Computed properties of TaZr2C2N (P3m1)

TaZr2C2N was modelled from HfZr2C2N (P3m1; itself made from ZrC by substitution) by replacing Hf by Ta.

Method
The geometry is from PBEsol (VASP, 520 eV cutoff) under symmetry constraints. Values from the machine-learned potential PET-OMAD-S follow a separate relaxation.

Computing times, on virtual CPUs of a shared server
Method | k-points | One run
PBEsol (VASP) | 12×12×4 | 52 s on 1 CPU
TPSS (VASP) | 12×12×4 | 2.8 min on 1 CPU
PET-OMAD-S | n/a | under 1 s on 1 CPU
One run is the wall time to compute the 6-atom cell from scratch, at fixed geometry with those k-points, plus any analysis of its bands, orbitals and charges, which differs between methods.

The formation energy's elemental references include diamond-cubic C. The plasma energy is the unscreened one, from the bands' slopes on the Fermi surface, which was sampled on a fine grid of its own, and not on the k-mesh. It is not the plasmon's energy, which is shifted by transitions between bands. Among metals that have been measured, Drude fits to optical data mostly come within 10% of such values for simple and noble metals. They are up to about 40% lower for transition metals and their compounds, and lower still for strongly correlated ones. The mean over directions is a root mean square. Spin-orbit coupling can matter with Ta: in tests on metals with 5d elements, it lowered the plasma energy by 5% typically and 17% at most. The product ρλ of resistivity and mean free path follows from the Fermi surface alone, which was sampled on a fine grid of its own, and not on the k-mesh. It assumes one mean free path λ for all electrons, and gives neither ρ nor λ by itself. The smaller it is, the less resistivity a thin film's or wire's surfaces add. As a guide to real films it is rough: among metals that have been measured, fits to resistivity against thickness match it for some, and are larger for most, at times tenfold. The mean over directions is a harmonic one. Spin-orbit coupling can matter with Ta: in tests on W and Pt, it raised ρλ by 10 to 25%.

Structure
data_TaZr2C2N
_symmetry_space_group_name_H-M 'P3m1'
_symmetry_Int_Tables_number 156
_cell_length_a 3.23
_cell_length_b 3.23
_cell_length_c 7.885
_cell_angle_alpha 90
_cell_angle_beta 90
_cell_angle_gamma 120
loop_
_atom_site_label
_atom_site_fract_x
_atom_site_fract_y
_atom_site_fract_z
C1 0 0 0.5152
C2 0.6667 0.3333 0.1614
N1 0.3333 0.6667 0.8233
Zr1 0 0 0.9994
Zr2 0.3333 0.6667 0.3384
Ta1 0.6667 0.3333 0.6624

Properties
Property | Method and value
Formation energy (eV/atom) | PBEsol gives −1.135, PET-OMAD-S gives −1.179
Volume per atom (Å³) | PBEsol gives 11.88, PET-OMAD-S gives 11.82
Drude plasma energy (mean over directions), in eV | PBEsol gives 5.41
Resistivity times mean free path, ρλ (mean over directions), in 10⁻¹⁶ Ω m² | PBEsol gives 11.4

It has no band gap in PBEsol, and the states at the Fermi level are mainly Ta d and Zr d.

Stability
At 0 K, PET-OMAD-S finds no imaginary vibration in a supercell of 24 atoms.